Relaxed structures: GaAl3As2Sb2

In GaAl3As2Sb2, a fraction x of the As atoms was replaced by P. Every composition used one cell of 8 atoms with 2 of these sites, and the atoms and the lattice relaxed.

GaAl3As2Sb2 (Cm), relaxed in PBEsol (our DFT code):
{"group": "Cm", "cell": {"a": 13.881, "b": 4.177, "c": 7.228, "beta": 100.03}, "sites": [["Al", "2a", 0.0077, 0.5, 0.5015], ["Al", "2a", 0.0082, 0, 0.0036], ["Al", "2a", 0.2408, 0, 0.7475], ["As", "2a", 0.0608, 0, 0.6869], ["As", "2a", 0.0629, 0.5, 0.1875], ["Ga", "2a", 0.243, 0.5, 0.2474], ["Sb", "2a", 0.313, 0, 0.4375], ["Sb", "2a", 0.3136, 0.5, 0.9381]]}

GaAl3As2Sb2 (Cm), relaxed in TM (VASP):
{"group": "Cm", "cell": {"a": 13.849, "b": 4.159, "c": 7.209, "beta": 99.99}, "sites": [["Al", "2a", 0.0077, 0.5, 0.5037], ["Al", "2a", 0.0087, 0, 0.0063], ["Al", "2a", 0.2398, 0, 0.7455], ["As", "2a", 0.0603, 0, 0.6891], ["As", "2a", 0.063, 0.5, 0.1898], ["Ga", "2a", 0.2434, 0.5, 0.244], ["Sb", "2a", 0.313, 0, 0.436], ["Sb", "2a", 0.3141, 0.5, 0.9355]]}

GaAl3As2Sb2 (Cm), relaxed in LDA (CP2K):
{"group": "Cm", "cell": {"a": 13.763, "b": 4.145, "c": 7.172, "beta": 100.05}, "sites": [["Al", "2a", 0.0074, 0.5, 0.5015], ["Al", "2a", 0.0079, 0, 0.0034], ["Al", "2a", 0.2412, 0, 0.7477], ["As", "2a", 0.0611, 0, 0.687], ["As", "2a", 0.0627, 0.5, 0.1874], ["Ga", "2a", 0.2433, 0.5, 0.2475], ["Sb", "2a", 0.3129, 0, 0.4378], ["Sb", "2a", 0.3134, 0.5, 0.9377]]}

GaAl3AsPSb2 (Cm), relaxed in PBEsol (our DFT code):
{"group": "Cm", "cell": {"a": 13.767, "b": 4.138, "c": 7.157, "beta": 100.03}, "sites": [["Al", "2a", 0.0096, 0, 0.9967], ["Al", "2a", 0.0098, 0.5, 0.5096], ["Al", "2a", 0.2354, 0, 0.7463], ["As", "2a", 0.0631, 0.5, 0.1879], ["Ga", "2a", 0.2444, 0.5, 0.2472], ["P", "2a", 0.0604, 0, 0.6865], ["Sb", "2a", 0.3133, 0.5, 0.9346], ["Sb", "2a", 0.314, 0, 0.4411]]}

GaAl3AsPSb2 (Cm), relaxed in r2SCAN (our DFT code):
{"group": "Cm", "cell": {"a": 13.803, "b": 4.147, "c": 7.176, "beta": 100.02}, "sites": [["Al", "2a", 0.0094, 0, 0.9969], ["Al", "2a", 0.0097, 0.5, 0.5093], ["Al", "2a", 0.2357, 0, 0.7463], ["As", "2a", 0.0631, 0.5, 0.1878], ["Ga", "2a", 0.2442, 0.5, 0.2472], ["P", "2a", 0.0609, 0, 0.6868], ["Sb", "2a", 0.3131, 0.5, 0.9347], ["Sb", "2a", 0.3139, 0, 0.4409]]}

GaAl3AsPSb2 (Cm), relaxed in TM (VASP):
{"group": "Cm", "cell": {"a": 13.745, "b": 4.12, "c": 7.134, "beta": 100.03}, "sites": [["Al", "2a", 0.01, 0.5, 0.5116], ["Al", "2a", 0.0101, 0, 0.9983], ["Al", "2a", 0.2347, 0, 0.7449], ["As", "2a", 0.0628, 0.5, 0.1895], ["Ga", "2a", 0.244, 0.5, 0.2447], ["P", "2a", 0.0603, 0, 0.6879], ["Sb", "2a", 0.3139, 0.5, 0.9331], ["Sb", "2a", 0.3141, 0, 0.44]]}

GaAl3AsPSb2 (Cm), relaxed in LDA (CP2K):
{"group": "Cm", "cell": {"a": 13.651, "b": 4.106, "c": 7.104, "beta": 100.05}, "sites": [["Al", "2a", 0.0092, 0, 0.9967], ["Al", "2a", 0.0095, 0.5, 0.5095], ["Al", "2a", 0.236, 0, 0.7465], ["As", "2a", 0.0629, 0.5, 0.1878], ["Ga", "2a", 0.2447, 0.5, 0.2473], ["P", "2a", 0.0608, 0, 0.6867], ["Sb", "2a", 0.313, 0.5, 0.9342], ["Sb", "2a", 0.3138, 0, 0.4413]]}

GaAl3P2Sb2 (Cm), relaxed in HSE06 (our DFT code):
{"group": "Cm", "cell": {"a": 13.691, "b": 4.105, "c": 7.106, "beta": 99.99}, "sites": [["Al", "2a", 0.0111, 0.5, 0.5027], ["Al", "2a", 0.0114, 0, 0.0047], ["Al", "2a", 0.2369, 0, 0.7462], ["Ga", "2a", 0.239, 0.5, 0.246], ["P", "2a", 0.0611, 0, 0.687], ["P", "2a", 0.0627, 0.5, 0.1874], ["Sb", "2a", 0.3137, 0, 0.4384], ["Sb", "2a", 0.3142, 0.5, 0.9376]]}

GaAl3P2Sb2 (Cm), relaxed in PBEsol (our DFT code):
{"group": "Cm", "cell": {"a": 13.659, "b": 4.096, "c": 7.088, "beta": 100.0}, "sites": [["Al", "2a", 0.0112, 0.5, 0.5024], ["Al", "2a", 0.0118, 0, 0.0051], ["Al", "2a", 0.2364, 0, 0.7462], ["Ga", "2a", 0.239, 0.5, 0.246], ["P", "2a", 0.0604, 0, 0.6868], ["P", "2a", 0.063, 0.5, 0.1875], ["Sb", "2a", 0.3137, 0, 0.4381], ["Sb", "2a", 0.3144, 0.5, 0.938]]}

GaAl3P2Sb2 (Cm), relaxed in r2SCAN (our DFT code):
{"group": "Cm", "cell": {"a": 13.697, "b": 4.107, "c": 7.109, "beta": 100.0}, "sites": [["Al", "2a", 0.011, 0.5, 0.5024], ["Al", "2a", 0.0115, 0, 0.0049], ["Al", "2a", 0.2367, 0, 0.7463], ["Ga", "2a", 0.239, 0.5, 0.246], ["P", "2a", 0.061, 0, 0.6869], ["P", "2a", 0.0631, 0.5, 0.1875], ["Sb", "2a", 0.3135, 0, 0.4381], ["Sb", "2a", 0.3141, 0.5, 0.9379]]}

GaAl3P2Sb2 (Cm), relaxed in TM (VASP):
{"group": "Cm", "cell": {"a": 13.64, "b": 4.079, "c": 7.063, "beta": 99.98}, "sites": [["Al", "2a", 0.0116, 0.5, 0.5031], ["Al", "2a", 0.0123, 0, 0.0055], ["Al", "2a", 0.236, 0, 0.7456], ["Ga", "2a", 0.2383, 0.5, 0.2451], ["P", "2a", 0.0604, 0, 0.6872], ["P", "2a", 0.0625, 0.5, 0.1878], ["Sb", "2a", 0.3141, 0, 0.4378], ["Sb", "2a", 0.3149, 0.5, 0.9379]]}
